Relaxed structures: Sn3Bi2

Hydrostatic pressure was applied to Sn3Bi2. The atoms and the lattice relaxed at each pressure.

Sn3Bi2 (Pn-3m), at 0.5 GPa, relaxed in PBEsol (Quantum ESPRESSO):
{"group": "Pn-3m", "origin": 2, "cell": {"a": 7.174}, "sites": [["Bi", "4b", 0, 0, 0], ["Sn", "6d", 0.25, 0.25, 0.75]]}

Sn3Bi2 (Pn-3m), at 1 GPa, relaxed in PBEsol (Quantum ESPRESSO):
{"group": "Pn-3m", "origin": 2, "cell": {"a": 7.146}, "sites": [["Bi", "4b", 0, 0, 0], ["Sn", "6d", 0.25, 0.25, 0.75]]}

Sn3Bi2 (Pn-3m), at 2 GPa, relaxed in PBEsol (Quantum ESPRESSO):
{"group": "Pn-3m", "origin": 2, "cell": {"a": 7.093}, "sites": [["Bi", "4b", 0, 0, 0], ["Sn", "6d", 0.25, 0.25, 0.75]]}
